Monoclinic SnTa3CGe3 from first principles

SnTa3CGe3 was built from SnSi3CGe3 (Cm; itself made from SiGe by substitution) by replacing Si by Ta.

VASP relaxed the cell in r2SCAN, with PBE PAW potentials (C, Ge_d, Sn_d, Ta_pv), a 520 eV cutoff, Gaussian smearing of 0.1 eV. A copy was also relaxed with the machine-learned potential SevenNet-0.

Computing times, on virtual CPUs of a shared server
Method | k-points | One run
r2SCAN (VASP) | 8×8×7 | not given
r2SCAN (GPAW) | 8×8×7 | 7.3 min on 8 CPUs
SCAN (VASP) | 8×8×7 | not given
SevenNet-0 | n/a | under 1 s on 1 CPU
One run is the wall time to compute the 8-atom cell from scratch, at fixed geometry with those k-points, plus any analysis of its bands, orbitals and charges, which differs between methods.

An atom moved by 2.0 Å as the cell relaxed, so its bonds may not be those that it was built with. The cell's proportions changed by 49% as it relaxed. The density of states is a broadened average over interpolated bands, and can be 20% or more from the value at the Fermi level itself. The formation energy's elemental references include diamond-cubic C.

{"space_group": "Cm (No. 8)", "abc_angstrom": [6.329, 8.02, 5.315], "angles": [90, 106.62, 90], "sites": [["C", "2a", 0.0143, 0, 0.0946], ["Ta", "4b", 0.0627, 0.2066, 0.3756], ["Ta", "2a", 0.6422, 0, 0.0644], ["Ge", "4b", 0.2394, 0.1714, 0.9561], ["Ge", "2a", 0.4016, 0, 0.5404], ["Sn", "2a", 0.8377, 0, 0.637]]}

Property | Method and value
Formation energy (eV/atom) | r2SCAN gives 0.058, SevenNet-0 gives 0.000
Volume per atom (Å³) | r2SCAN gives 16.16, SevenNet-0 gives 17.22
Bulk modulus (GPa) | SevenNet-0 gives 85
Density of states at E_F (states/eV per atom) | r2SCAN gives 0.34

It has no band gap in r2SCAN, and the states at the Fermi level are mainly Ta d.

At 0 K, SevenNet-0 finds it unstable, with imaginary vibration in a supercell of 64 atoms (down to 54i cm⁻¹). In r2SCAN it is unstable against its elements.